Computed properties of CaSbS2F (P4/nmm)

This crystal was built from CaBiSe2F (P4/nmm) by replacing Bi by Sb, then replacing Se by S.

Method
The geometry is from rev-vdW-DF2 (VASP, 520 eV cutoff) under symmetry constraints. Values from the machine-learned potential PET-MAD-S 1.6+D3(BJ) follow a separate relaxation.

Computing times, on virtual CPUs of a shared Intel Xeon server
Method | k-points | One run
rev-vdW-DF2 (VASP) | 6×6×2 | not given
SCAN+rVV10 (VASP) | 6×6×2 | not given
r2SCAN+D3(BJ) (GPAW) | 6×6×2 | 11 min on 8 CPUs
PET-MAD-S 1.6+D3(BJ) | n/a | under 1 s on 1 CPU
One run is the wall time to compute the 10-atom cell from scratch, at fixed geometry with those k-points, plus any analysis of its bands, orbitals and charges, which differs between methods.

The formation energy's elemental references include the S8 molecule.

Structure
The crystal is tetragonal (P4/nmm). Its primitive cell in POSCAR format:
CaSbS2F
1.0
3.8771 0 0
0 3.8771 0
0 0 13.5182
F Ca S Sb
2 2 4 2
Direct
0 0 0
0.5 0.5 0
0.5 0 0.0995
0 0.5 0.9005
0.5 0 0.3872
0 0.5 0.6128
0.5 0 0.8129
0 0.5 0.1871
0.5 0 0.6336
0 0.5 0.3664

Ca has 4 F at 2.36 and 4 S at 2.99 Å; Sb has 5 S at 2.42 to 2.76 Å.

Stability
At 0 K, PET-MAD-S 1.6+D3(BJ) finds it unstable, with imaginary vibration at the zone centre (down to 141i cm⁻¹).

Properties
Method | Formation energy (eV/atom) | Volume per atom (Å³)
rev-vdW-DF2 | −1.886 | 20.32
PET-MAD-S 1.6+D3(BJ) | −1.997 | 20.28

It has no band gap in rev-vdW-DF2.